Relaxed structures: AlSb

The outermost plane of Sb on both faces of a (110) film of AlSb was replaced by N, P or As. The film has 8 atoms in its cell. They relaxed, at the in-plane lattice that an earlier step gave it.

A (110) film of AlSb, about 9 Å thick, relaxed in PBEsol (VASP):
8
Lattice="6.1554 0 0 0 4.3525 0 0 0 19.5584" pbc="T T F"
Sb 1.504 0 6.203
Al 2.733 2.176 7.109
Al 0.202 0 8.544
Sb 4.795 2.176 8.771
Sb 1.717 0 10.787
Al 3.28 2.176 11.015
Al 5.81 0 12.449
Sb 4.581 2.176 13.355

A (110) film of AlSb, about 9 Å thick, with N for the outermost Sb, relaxed in PBEsol (VASP):
8
Lattice="6.1554 0 0 0 4.3525 0 0 0 20.1054" pbc="T T F"
N 1.839 0 7.714
Al 2.285 2.176 7.722
Al 0.349 0 8.799
Sb 4.759 2.176 8.843
Sb 1.681 0 11.263
Al 3.427 2.176 11.307
Al 5.363 0 12.384
N 4.917 2.176 12.391

A (110) film of AlSb, about 9 Å thick, with P for the outermost Sb, relaxed in PBEsol (VASP):
8
Lattice="6.1554 0 0 0 4.3525 0 0 0 20.1054" pbc="T T F"
P 1.604 0 6.942
Al 2.594 2.176 7.495
Al 0.234 0 8.848
Sb 4.802 2.176 8.958
Sb 1.724 0 11.148
Al 3.312 2.176 11.257
Al 5.671 0 12.61
P 4.681 2.176 13.164

A (110) film of AlSb, about 9 Å thick, with As for the outermost Sb, relaxed in PBEsol (VASP):
8
Lattice="6.1554 0 0 0 4.3525 0 0 0 20.1054" pbc="T T F"
As 1.56 0 6.774
Al 2.638 2.176 7.458
Al 0.231 0 8.841
Sb 4.805 2.176 8.986
Sb 1.727 0 11.12
Al 3.309 2.176 11.264
Al 5.715 0 12.648
As 4.637 2.176 13.331
